Relaxed structures: CoSn2

Superlattices of CoSn2 and CoPb2 were built with (001) interfaces. Each has n planes of Sn and then n of Pb, and n was varied. Each stands free: its atoms and lattice relaxed, so the two kinds of layer share one in-plane lattice. The two pure crystals are given unstrained, in the same structure.

CoSnPb (P4/mbm), 1 + 1 superlattice, relaxed in PBEsol:
{"group": "P4/mbm", "cell": {"a": 6.406, "c": 5.554}, "sites": [["Co", "4e", 0, 0, 0.266], ["Pb", "4g", 0.1718, 0.6718, 0], ["Sn", "4h", 0.1644, 0.3356, 0.5]]}

CoSnPb (P4/nbm), 2 + 2 superlattice, relaxed in PBEsol:
{"group": "P4/nbm", "origin": 2, "cell": {"a": 6.399, "c": 11.116}, "sites": [["Co", "2a", 0.25, 0.25, 0], ["Co", "2b", 0.25, 0.25, 0.5], ["Co", "4g", 0.25, 0.25, 0.2642], ["Pb", "8m", 0.0795, 0.5795, 0.1298], ["Sn", "8m", 0.0844, 0.5844, 0.6199]]}
